Relaxed structures: In3AsSb2

Films of In3AsSb2 with (11-20) faces were cut to different thicknesses. Each has the bulk's composition, and bare surfaces. Indices refer to the conventional cell of the ordered crystal (P-3m1). On the cubic axes of the simpler crystal in which As and Sb aren't told apart, (11-20) is of the type {110}. The in-plane lattice was held at the bulk's, and all atoms relaxed.

The (11-20) surface of In3AsSb2 (P-3m1), 4.1 Å film, relaxed in PBEsol (VASP):
12
Lattice="10.5348 0 0 0 7.1404 0 0 0 15.0611" pbc="T T F"
Sb 1.189 1.323 5.713
Sb 9.346 5.817 5.713
As 5.267 3.57 6.648
In 3.663 1.406 6.847
In 6.872 5.734 6.847
In 0 3.57 7.068
In 0 0 7.993
In 6.872 2.164 8.214
In 3.663 4.976 8.214
As 5.267 0 8.413
Sb 9.346 2.247 9.348
Sb 1.189 4.893 9.348

The (11-20) surface of In3AsSb2 (P-3m1), 6.2 Å film, relaxed in PBEsol (VASP):
18
Lattice="10.5348 0 0 0 7.1404 0 0 0 17.1223" pbc="T T F"
In 0 3.57 5.991
As 5.267 3.57 6.425
Sb 1.895 1.261 6.768
In 7.005 1.352 6.812
In 3.53 5.789 6.812
Sb 8.64 5.88 6.768
In 0 0 8.561
As 5.267 0 8.561
In 3.976 2.477 8.561
Sb 9.02 2.779 8.561
Sb 1.515 4.362 8.561
In 6.559 4.663 8.561
In 7.005 1.352 10.31
In 3.53 5.789 10.31
Sb 1.895 1.261 10.354
Sb 8.64 5.88 10.354
As 5.267 3.57 10.697
In 0 3.57 11.131

The (11-20) surface of In3AsSb2 (P-3m1), 8.2 Å film, relaxed in PBEsol (VASP):
24
Lattice="10.5348 0 0 0 7.1404 0 0 0 19.1834" pbc="T T F"
Sb 2.017 1.55 5.936
Sb 8.518 5.591 5.936
As 5.267 3.57 6.604
In 0 3.57 6.787
In 6.913 1.285 6.971
In 3.621 5.855 6.971
In 0 0 7.202
In 3.593 2.233 8.287
In 6.942 4.908 8.287
As 5.267 0 8.782
Sb 9.146 1.98 8.85
Sb 1.388 5.16 8.85
Sb 1.388 1.59 10.333
Sb 9.146 5.55 10.333
As 5.267 3.57 10.401
In 6.942 1.337 10.897
In 3.593 5.803 10.897
In 0 3.57 11.981
In 3.621 2.285 12.212
In 6.913 4.856 12.212
In 0 0 12.396
As 5.267 0 12.58
Sb 8.518 2.02 13.247
Sb 2.017 5.12 13.247
